Relaxed structures: InSe

In a sheet of InSe, every Se atom was replaced by S or Te. Each began in the structure of InSe, and the atoms and the in-plane lattice relaxed within its symmetry.

A sheet of InTe, held on the lattice of InSe, relaxed in PBEsol (GPAW):
4
Lattice="3.984 0 0 -1.992 3.4503 0 0 0 18.3544" pbc="T T F"
Te 0 2.3 6.26
In 1.992 1.15 7.806
In 1.992 1.15 10.548
Te 0 2.3 12.095
